Magnetic moments of Mn2Pt3Ni3 (P63/mmc)

The starting structure is that of HfPt3 (P63/mmc), with Hf replaced by Mn, and the Pt on one of its sites replaced by Ni.

Method
VASP relaxed the atoms and the lattice in PBE, with PBE PAW potentials (Mn_pv, Ni_pv, Pt), a 520 eV cutoff, Gaussian smearing of 0.1 eV and 6×6×3 k-points along the computed cell's own vectors. The spins are collinear and spin–orbit coupling is left out, so no moment has an orbital part. An atom's moment is the part within a sphere round it, so the atoms' moments needn't add up to the cell's. In a test, such moments on V to Ni lay typically 0.2 to 0.4 μB from measured ordered moments. In a test, a search of spin orders like the one below ended with antiparallel spins for three in four known antiferromagnets, and with parallel ones for seven in eight ferromagnets.

Computing times, on virtual CPUs of a shared server
Method | k-points | Work | Runs | Total CPU time
PBE (VASP) | 6×6×3 | 1 cell of 16 atoms, relaxed | 4 | 4.2 h
A total includes any relaxation, mostly from another method's geometry, and further runs for band edges, spin states, other properties or references, whose cells and meshes can differ.

The PBE formation energy is against the pure elements, each relaxed by the same method, and has no fitted corrections. In a test on known compounds, such values lay typically 0.05 eV per atom from measured enthalpies, and over 0.18 in one case of ten. It doesn't show whether the crystal is stable against other compounds.

Structure
The crystal is hexagonal (P63/mmc). Its 16-atom cell in JSON:
{"lattice_angstrom": [[5.372, 0.0, 0.0], [-2.686, 4.6523, 0.0], [0.0, 0.0, 8.6041]], "species": ["Mn", "Mn", "Mn", "Mn", "Ni", "Ni", "Ni", "Ni", "Ni", "Ni", "Pt", "Pt", "Pt", "Pt", "Pt", "Pt"], "fractional": [[0.0, 0.0, 0.0], [0.0, 0.0, 0.5], [0.3333, 0.6667, 0.25], [0.6667, 0.3333, 0.75], [0.5, 0.0, 0.0], [0.5, 0.5, 0.5], [0.0, 0.5, 0.5], [0.0, 0.5, 0.0], [0.5, 0.5, 0.0], [0.5, 0.0, 0.5], [0.8316, 0.6631, 0.25], [0.1684, 0.8316, 0.75], [0.6631, 0.8316, 0.75], [0.3369, 0.1684, 0.25], [0.8316, 0.1684, 0.25], [0.1684, 0.3369, 0.75]]}

Spin moments in μB, in the same order of atoms:
PBE: 3.44 3.44 3.51 3.51 0.74 0.74 0.74 0.74 0.74 0.74 0.13 0.13 0.13 0.13 0.13 0.13

Results
Property | Method and value
Net spin moment of the 16-atom cell | PBE gives 19.15 μB
Formation energy | PBE gives −0.215 eV/atom
Volume | PBE gives 13.44 Å³ per atom

In PBE the state given has parallel spins, and no gap or one of under 0.1 eV. Its spins started with sizes of 4 μB on Mn and 1.5 μB on Ni. The crystal was first relaxed from a start with parallel spins, and two other patterns of signs were then tried at that geometry. The first state is the one given. The nearest other had antiparallel spins that don't cancel, with a net moment of 10.93 μB for this cell, and lay 31 meV per atom of Mn or Ni above it. An order that wasn't tried may lie lower. The relaxation kept the symmetry of the atoms and their starting spins. Any distortions of under 0.02 Å were then averaged out.